CdMg3STe3 (Pmm2)

This crystal was built from CdZn3STe3 (Pmm2; itself made from ZnTe by substitution) by replacing Zn by Mg.

Method
The geometry is from PBE (VASP, 450 eV cutoff) under symmetry constraints. Single-point runs followed with the hybrid HSE03 (VASP) and r2SCAN+rVV10 (VASP). Values from the machine-learned potential PET-MAD-S 1.6 follow a separate relaxation.

Computing times, on virtual CPUs of a shared server
Method | k-points | One run
PBE (VASP) | 6×3×4 | 75 s on 1 CPU
r2SCAN+rVV10 (VASP) | 6×3×4 | 15 min on 1 CPU
HSE03 (VASP) | 3×2×3 | 5.3 min on 1 CPU
PET-MAD-S 1.6 | n/a | under 1 s on 1 CPU
One run is the wall time to compute the 8-atom cell from scratch, at fixed geometry with those k-points, plus any analysis of its bands, orbitals and charges, which differs between methods.

Spin-orbit coupling is left out of the properties listed below, though the crystal holds Te. The formation energy's elemental references include the S8 molecule.

Structure
The crystal is orthorhombic (Pmm2). Its primitive cell in POSCAR format:
CdMg3STe3
1.0
4.4778 0 0
0 9.0036 0
0 0 6.2628
S Mg Cd Te
1 3 1 3
Direct
0 0 0.2466
0 0.7759 0.4815
0 0.2241 0.4815
0.5 0 0.0474
0.5 0.5 0.9839
0.5 0.7685 0.7478
0 0.5 0.2636
0.5 0.2315 0.7478

Cd has 4 Te at 2.83 to 2.84 Å.

Properties
Property | Method and value
Band gap (eV) | PBE gives 1.41, HSE03 gives 1.98, r2SCAN+rVV10 gives 1.87
Formation energy (eV/atom) | PBE gives −0.874, PET-MAD-S 1.6 gives −1.077
Volume per atom (Å³) | PBE gives 31.56, PET-MAD-S 1.6 gives 30.88
Bulk modulus (GPa) | PET-MAD-S 1.6 gives 41
Harmonic-mean electron mass (m_e) | PBE gives 0.173, r2SCAN+rVV10 gives 0.206
Harmonic-mean hole mass (m_e) | PBE gives 0.56, r2SCAN+rVV10 gives 0.57

In PBE the gap is indirect; the valence edge is mainly Te p; the conduction edge is mainly Te s and Mg s.

Stability
At 0 K, PET-MAD-S 1.6 finds no imaginary vibration in a supercell of 32 atoms.